Crystal record: PdAuAl4 (P4/mmm)

The starting structure is a calculated one from the Alexandria database (agm005837083).

We optimised the atoms and lattice with plane-wave r2SCAN in our DFT code, keeping the symmetry. For comparison we relaxed it with PBEsol (our DFT code) and the machine-learned potential MACE-MPA-0.

Computing times, on virtual CPUs of a shared AMD EPYC server
Method | k-points | One run
r2SCAN (our DFT code) | 9×9×6 | 43 s on 1 CPU
r2SCAN (VASP) | 9×9×6 | not given
PBEsol (our DFT code) | 9×9×6 | 21 s on 1 CPU
r2SCAN+D3(BJ)-ATM+SOC (our DFT code) | 9×9×6 | 69 s on 1 CPU
TM (VASP) | 9×9×6 | not given
HSE06 (our DFT code) | 9×9×6 | 99 s on 4 CPUs
MACE-MPA-0 | n/a | under 1 s on 1 CPU
One run is the wall time to compute the 6-atom cell from scratch, at fixed geometry with those k-points, plus any analysis of its bands, orbitals and charges, which differs between methods.

The density of states is a broadened average over interpolated bands, and can be 20% or more from the value at the Fermi level itself.

Formation energy (eV/atom): r2SCAN gives −0.569, PBEsol gives −0.542, MACE-MPA-0 gives −0.538
Volume per atom (Å³): r2SCAN gives 17.63, PBEsol gives 17.53, MACE-MPA-0 gives 17.96
Bulk modulus (GPa): PBEsol gives 117, MACE-MPA-0 gives 108
Density of states at E_F (states/eV per atom): r2SCAN gives 0.33, PBEsol gives 0.35
Shear modulus (GPa): PBEsol gives 37, MACE-MPA-0 gives 41
Debye temperature from elasticity (K): PBEsol gives 306, MACE-MPA-0 gives 324
Highest phonon at Γ (cm⁻¹): PBEsol gives 303, MACE-MPA-0 gives 294

It has no band gap in r2SCAN. It has none in HSE06 either. The force field EAM has no result, as it relaxes the parent to another structure.

At 0 K, PBEsol finds no imaginary vibration at the zone centre.

Tetragonal, P4/mmm (No. 123), with a = 4.189 Å, c = 6.029 Å
Al 4i (0, 1/2, 0.241)
Pd 1a (0, 0, 0)
Au 1d (1/2, 1/2, 1/2)